Triclinic LiBaBiICl5 from first principles

LiBaBiICl5 was built from LiBaBiCl6 (P312) by replacing 16.7% of the Cl by I in an ordered pattern.

Method
PBEsol: plane-wave DFT (VASP), gave the structure
HSE06: hybrid DFT (VASP), at the PBEsol geometry
SevenNet-l3i5: machine-learned potential, relaxed for itself

Computing times, on virtual CPUs of a shared AMD EPYC server
Method | k-points | One run
PBEsol (VASP) | 4×4×4 | 4.9 min on 1 CPU
HSE06 (VASP) | 3×3×2 | 1.9 min on 16 CPUs
DD-r2SCANH (VASP) | 3×3×2 | 3.4 min on 12 CPUs
SevenNet-l3i5 | n/a | under 1 s on 1 CPU
One run is the wall time to compute the 9-atom cell from scratch, at fixed geometry with those k-points, plus any analysis of its bands, orbitals and charges, which differs between methods. One run of DD-r2SCANH (VASP) leaves out the run for its permittivity.

Spin-orbit coupling is left out of the properties listed below, though the crystal holds Bi and I. The formation energy's elemental references include the I2 molecule.

Structure
The crystal is triclinic (P1). Its primitive cell in extended XYZ format, in Å:
9
Lattice="6.995 0.103 -0.3161 -3.409 5.6821 0.4579 -0.3075 0.3353 6.9016" pbc="T T T"
Li 6.836 0.134 -0.112
I 1.849 0.561 4.849
Cl 5.463 2.272 5.366
Cl 2.209 4.456 5.587
Cl 4.545 3.959 1.612
Cl 1.46 5.822 1.924
Cl 1.212 1.767 1.354
Ba 0.141 3.549 3.546
Bi 3.542 2 -0.035

Stability
At 0 K, PBEsol finds no imaginary vibration at the zone centre. Its PBEsol energy of mixing from LiBaBiCl6 and LiBaBiI6 in the P312 structure is −4 meV/atom.

Properties
Property | PBEsol | HSE06 | SevenNet-l3i5
Band gap (eV) | 3.39 | 4.34 | n/a
Formation energy (eV/atom) | −1.651 | n/a | −1.642
Volume per atom (Å³) | 30.61 | n/a | 32.73
Bulk modulus (GPa) | 23 | n/a | 20
Harmonic-mean electron mass (m_e) | 0.724 | n/a | n/a
Shear modulus (GPa) | 8 | n/a | 7

In PBEsol the gap is indirect; the valence edge is mainly Cl p and I p; the conduction edge is mainly Bi p.